Tetragonal Hf2Co2Zn from first principles

The starting structure is a calculated one from the Alexandria database (agm002970538).

How was it computed?
VASP relaxed the cell in r2SCAN, with PBE PAW potentials (Co, Zn, Hf_pv), a 450 eV cutoff, Gaussian smearing of 0.1 eV. A copy was also relaxed with PBEsol (VASP) and the machine-learned potential PET-OMat-S.

Computing times, on virtual CPUs of a shared Intel Xeon server
Method | k-points | One run
r2SCAN (VASP) | 5×5×11 | not given
r2SCAN (GPAW) | 5×5×11 | 26 min on 8 CPUs
PBEsol (VASP) | 5×5×11 | not given
MS0 (VASP) | 5×5×11 | not given
PET-OMat-S | n/a | under 1 s on 1 CPU
One run is the wall time to compute the 10-atom cell from scratch, at fixed geometry with those k-points, plus any analysis of its bands, orbitals and charges, which differs between methods.

A machine-learned potential finds that this structure, once disturbed, distorts and gains at least 8 meV per atom. The properties listed below are for a state with no moment on Co. The density of states is a broadened average over interpolated bands, and can be 20% or more from the value at the Fermi level itself.

Where are the atoms?
The crystal is tetragonal (P4/mbm). Its primitive cell in extended XYZ format, in Å:
10
Lattice="6.9107 0 0 0 6.9107 0 0 0 3.1985" pbc="T T T"
Co 2.544 6 1.599
Co 4.366 0.911 1.599
Co 0.911 2.544 1.599
Co 6 4.366 1.599
Zn 0 0 1.599
Zn 3.455 3.455 1.599
Hf 1.164 4.62 0
Hf 5.746 2.291 0
Hf 2.291 1.164 0
Hf 4.62 5.746 0

What does the calculation predict?
Method | Formation energy (eV/atom) | Volume per atom (Å³) | Bulk modulus (GPa) | Density of states at E_F (states/eV per atom)
r2SCAN | −0.239 | 15.28 | n/a | 0.93
PBEsol | −0.345 | 15.01 | n/a | 0.98
PET-OMat-S | −0.336 | 15.68 | 125 | n/a

It has no band gap in r2SCAN, and the states at the Fermi level are mainly Co d and Hf d.

What is known of its stability?
At 0 K, PET-OMat-S finds it unstable, with imaginary vibration at the zone centre (down to 65i cm⁻¹).